Relaxed structures: InNa3O2

One point defect at a time was put into InNa3O2: O vacancy (next to 2 In and 4 Na); Na vacancy (12-fold site); In vacancy. The perfect cell has 24 atoms. Its lattice was held, and the atoms relaxed.

InNa3O2 (Pmmm), relaxed in r2SCAN (VASP):
{"group": "Pmmm", "cell": {"a": 3.355, "b": 4.411, "c": 6.867}, "sites": [["In", "1d", 0.5, 0, 0.5], ["Na", "1b", 0.5, 0, 0], ["Na", "2r", 0, 0.5, 0.2386], ["O", "1f", 0.5, 0.5, 0], ["O", "1h", 0.5, 0.5, 0.5]]}

A neutral O vacancy (next to 2 In and 4 Na) in InNa3O2 (Pmmm), 24-atom cell, relaxed in r2SCAN (VASP):
{"group": "Fmmm", "cell": {"a": 8.822, "b": 13.421, "c": 13.734}, "sites": [["In", "8e", 0.25, 0.25, 0], ["In", "8g", 0.2372, 0, 0], ["Na", "8d", 0.25, 0, 0.25], ["Na", "8f", 0.25, 0.25, 0.25], ["Na", "16m", 0, 0.1261, 0.1342], ["Na", "16m", 0, 0.1295, 0.3643], ["O", "4a", 0, 0, 0], ["O", "8c", 0, 0.25, 0.25], ["O", "8h", 0, 0.2474, 0.5], ["O", "8i", 0, 0, 0.2547]]}

A neutral O vacancy (next to 2 In and 4 Na) in InNa3O2 (Pmmm), 24-atom cell, relaxed in PBE (VASP):
{"group": "Fmmm", "cell": {"a": 8.936, "b": 13.79, "c": 14.02}, "sites": [["In", "8e", 0.25, 0.25, 0], ["In", "8g", 0.2376, 0, 0], ["Na", "8d", 0.25, 0, 0.25], ["Na", "8f", 0.25, 0.25, 0.25], ["Na", "16m", 0, 0.1265, 0.1352], ["Na", "16m", 0, 0.1304, 0.3633], ["O", "4a", 0, 0, 0], ["O", "8c", 0, 0.25, 0.25], ["O", "8h", 0, 0.2454, 0.5], ["O", "8i", 0, 0, 0.2559]]}

A neutral Na vacancy (12-fold site) in InNa3O2 (Pmmm), 24-atom cell, relaxed in r2SCAN (VASP):
{"group": "Fmmm", "cell": {"a": 8.822, "b": 13.421, "c": 13.734}, "sites": [["In", "8c", 0, 0.25, 0.25], ["In", "8i", 0, 0, 0.2457], ["Na", "4a", 0, 0, 0], ["Na", "8h", 0, 0.2422, 0.5], ["Na", "32p", 0.2434, 0.1213, 0.3858], ["O", "8d", 0.25, 0, 0.25], ["O", "8e", 0.25, 0.25, 0], ["O", "8f", 0.25, 0.25, 0.25], ["O", "8g", 0.2386, 0, 0]]}

A neutral Na vacancy (12-fold site) in InNa3O2 (Pmmm), 24-atom cell, relaxed in PBE (VASP):
{"group": "Fmmm", "cell": {"a": 8.936, "b": 13.79, "c": 14.02}, "sites": [["In", "8c", 0, 0.25, 0.25], ["In", "8i", 0, 0, 0.2413], ["Na", "4a", 0, 0, 0], ["Na", "8h", 0, 0.2496, 0], ["Na", "32p", 0.2415, 0.1209, 0.3871], ["O", "8d", 0.25, 0, 0.25], ["O", "8e", 0.25, 0.25, 0], ["O", "8f", 0.25, 0.25, 0.25], ["O", "8g", 0.2377, 0, 0]]}

A neutral In vacancy in InNa3O2 (Pmmm), 24-atom cell, relaxed in r2SCAN (VASP):
{"group": "Fmmm", "cell": {"a": 8.822, "b": 13.421, "c": 13.734}, "sites": [["In", "4b", 0, 0, 0.5], ["In", "8h", 0, 0.2169, 0.5], ["Na", "8c", 0, 0.25, 0.25], ["Na", "8i", 0, 0, 0.2577], ["Na", "32p", 0.2418, 0.1221, 0.1296], ["O", "8d", 0.25, 0, 0.25], ["O", "8e", 0.25, 0.25, 0], ["O", "8f", 0.25, 0.25, 0.25], ["O", "8g", 0.2277, 0, 0.5]]}

A neutral In vacancy in InNa3O2 (Pmmm), 24-atom cell, relaxed in PBE (VASP):
{"group": "Fmmm", "cell": {"a": 8.936, "b": 13.79, "c": 14.02}, "sites": [["In", "4b", 0, 0, 0.5], ["In", "8h", 0, 0.2168, 0.5], ["Na", "8c", 0, 0.25, 0.25], ["Na", "8i", 0, 0, 0.2582], ["Na", "32p", 0.2422, 0.1224, 0.1305], ["O", "8d", 0.25, 0, 0.25], ["O", "8e", 0.25, 0.25, 0], ["O", "8f", 0.25, 0.25, 0.25], ["O", "8g", 0.2256, 0, 0.5]]}
